Relaxed structures: SrPdCdGa2

In SrPdCdGa2, one Cd atom in 6 was replaced by Mg or Au. All runs used one cell of 30 atoms, in which the atoms and the lattice relaxed.

SrPdCdGa2 (Cmme), relaxed in PBEsol (VASP):
{"group": "Cmme", "cell": {"a": 6.23, "b": 6.245, "c": 10.883}, "sites": [["Cd", "4a", 0.25, 0, 0], ["Ga", "4b", 0.25, 0, 0.5], ["Ga", "4g", 0, 0.25, 0.8424], ["Pd", "4g", 0, 0.25, 0.6141], ["Sr", "4g", 0, 0.25, 0.263]]}

Mg substituting for Cd in SrPdCdGa2 (Cmme), 1 in 6, relaxed in PBEsol (VASP):
{"group": "C222", "cell": {"a": 6.238, "b": 18.667, "c": 10.926}, "sites": [["Cd", "2a", 0, 0, 0], ["Cd", "4g", 0, 0.1663, 0], ["Cd", "4g", 0, 0.3349, 0], ["Ga", "2c", 0, 0.5, 0.5], ["Ga", "2d", 0, 0, 0.5], ["Ga", "4h", 0, 0.1677, 0.5], ["Ga", "4h", 0, 0.3322, 0.5], ["Ga", "4k", 0.25, 0.25, 0.8441], ["Ga", "8l", 0.2496, 0.083, 0.159], ["Mg", "2b", 0, 0.5, 0], ["Pd", "4k", 0.25, 0.25, 0.6165], ["Pd", "8l", 0.2498, 0.0839, 0.3868], ["Sr", "4k", 0.25, 0.25, 0.2619], ["Sr", "8l", 0.2494, 0.0838, 0.735]]}

Au substituting for Cd in SrPdCdGa2 (Cmme), 1 in 6, relaxed in PBEsol (VASP):
{"group": "C222", "cell": {"a": 6.242, "b": 18.7, "c": 10.781}, "sites": [["Au", "2b", 0, 0.5, 0], ["Cd", "2a", 0, 0, 0], ["Cd", "4g", 0, 0.167, 0], ["Cd", "4g", 0, 0.3324, 0], ["Ga", "2c", 0, 0.5, 0.5], ["Ga", "2d", 0, 0, 0.5], ["Ga", "4h", 0, 0.1641, 0.5], ["Ga", "4h", 0, 0.3359, 0.5], ["Ga", "4k", 0.25, 0.25, 0.8404], ["Ga", "8l", 0.2377, 0.4195, 0.151], ["Pd", "4k", 0.25, 0.25, 0.6098], ["Pd", "8l", 0.2489, 0.418, 0.3819], ["Sr", "4k", 0.25, 0.25, 0.2644], ["Sr", "8l", 0.2459, 0.0832, 0.7403]]}
